TiTaCV (R3m)

This crystal was derived from TiTaCSi (R3m; itself made from TiTaC2 by substitution) by replacing Si by V.

PBE: plane-wave DFT (VASP), gave the structure
MACE-MPA-0: machine-learned potential, relaxed for itself

Computing times, on virtual CPUs of a shared server
Method | k-points | One run
PBE (VASP) | 12×12×12 | 3.7 min on 1 CPU
SCAN (VASP) | 12×12×12 | 10 min on 2 CPUs
MACE-MPA-0 | n/a | under 1 s on 1 CPU
One run is the wall time to compute the 4-atom cell from scratch, at fixed geometry with those k-points, plus any analysis of its bands, orbitals and charges, which differs between methods.

The density of states is a broadened average over interpolated bands, and can be 20% or more from the value at the Fermi level itself. The formation energy's elemental references include diamond-cubic C. The Fermi velocity is from interpolated bands, which at times puts it 10 to 20% too low.

Method | Formation energy (eV/atom) | Volume per atom (Å³) | Density of states at E_F (states/eV per atom) | Mean Fermi velocity (10⁵ m/s)
PBE | −0.311 | 13.86 | 1.01 | 2.7
MACE-MPA-0 | −0.287 | 13.92 | n/a | n/a

It has no band gap in PBE.

At 0 K, MACE-MPA-0 finds it unstable against strain.

data_TiTaCV
_symmetry_space_group_name_H-M 'R3m'
_symmetry_Int_Tables_number 160
_cell_length_a 3.008
_cell_length_b 3.008
_cell_length_c 21.227
_cell_angle_alpha 90
_cell_angle_beta 90
_cell_angle_gamma 120
loop_
_atom_site_label
_atom_site_fract_x
_atom_site_fract_y
_atom_site_fract_z
C1 0 0 0.7516
V1 0 0 0.2489
Ti1 0 0 0.4759
Ta1 0 0 0.0237